Relaxed structures: PdSi

In PdSi, every Pd atom was replaced by Zr, Hf or Ir. Each began in the structure of PdSi, and the atoms and the lattice relaxed within its symmetry.

ZrSi (Cmcm), relaxed in PBE (VASP):
{"group": "Cmcm", "cell": {"a": 3.74, "b": 6.471, "c": 6.836}, "sites": [["Si", "4c", 0, 0.1665, 0.75], ["Zr", "4b", 0, 0.5, 0]]}
